Computed properties of TiCo2NiAl2 (Amm2)

The starting structure is that of CoAl (Pm-3m), with 1/3 of the Co replaced by Ni and 1/3 of the Al replaced by Ti in one ordered arrangement.

How was it computed?
r2SCAN: meta-GGA DFT (VASP), gave the structure
PBEsol: plane-wave DFT (VASP), relaxed for itself
RPA@r2SCAN: random-phase approximation (VASP), at the r2SCAN geometry

Computing times, on virtual CPUs of a shared Intel Xeon server
Method | k-points | One run
r2SCAN (VASP) | 12×9×9 | not given
r2SCAN (GPAW) | 12×9×9 | 8.2 min on 8 CPUs
PBEsol (VASP) | 12×9×9 | not given
MS-B86bl (VASP) | 12×9×9 | not given
RPA@r2SCAN (VASP) | n/a | not given
PBEsol+DMFT (w2dynamics) | 12×10×10 | not given
One run is the wall time to compute the 6-atom cell from scratch, at fixed geometry with those k-points, plus any analysis of its bands, orbitals and charges, which differs between methods. The RPA's time for a cell covers about twenty starts of its program, on the primitive cell and several k-meshes, which count as one run. DMFT's k-points and times are for primitive cells, which can have fewer atoms, and one run covers its bands and all the iterations of its loop.

The properties listed below are for a state with no moment on Co or Ni. The RPA's numerical error is about 5 meV per atom in a crystal with a clear gap and 15 in one without, or at times three times that, so it doesn't resolve smaller differences. Its formation energies count from magnetic elements whose own energies can be 0.1 to 0.2 eV per atom off. The density of states is a broadened average over interpolated bands, and can be 20% or more from the value at the Fermi level itself.

Where are the atoms?
The crystal is orthorhombic (Amm2). Its primitive cell in POSCAR format:
TiCo2NiAl2
1.0
2.88 0 0
0 2.0364 6.1254
0 -2.0364 6.1254
Al Ti Co Ni
2 1 2 1
Direct
0 0.9986 0.9986
0 0.3344 0.3344
0 0.6701 0.6701
0.5 0.8299 0.8299
0.5 0.1664 0.1664
0.5 0.5007 0.5007

What does the calculation predict?
Property | r2SCAN | PBEsol | RPA@r2SCAN
Formation energy (eV/atom) | −0.531 | −0.594 | −0.501
Volume per atom (Å³) | 11.97 | 11.89 | n/a
Density of states at E_F (states/eV per atom) | 0.67 | 0.67 | n/a

It has no band gap in r2SCAN, and the states at the Fermi level are mainly Co d and Ni d. The force field EAM disagrees on the volume per atom, giving 13.68 Å³. Dynamical mean-field theory (PBEsol+DMFT in w2dynamics; U = 7.3 eV and J = 0.88 eV on Co d; U = 8.5 eV and J = 0.93 eV on Ni d; U = 3.7 eV and J = 0.57 eV on Ti d) describes the paramagnet at 600 K. Such results depend on U and J. The paramagnet is a Fermi liquid. It has a mass enhancement of 1.4 and no large unscreened d moment.

What is known of its stability?
At 0 K, the machine-learned potential PET-OMat-S finds no imaginary vibration in a supercell of 12 atoms.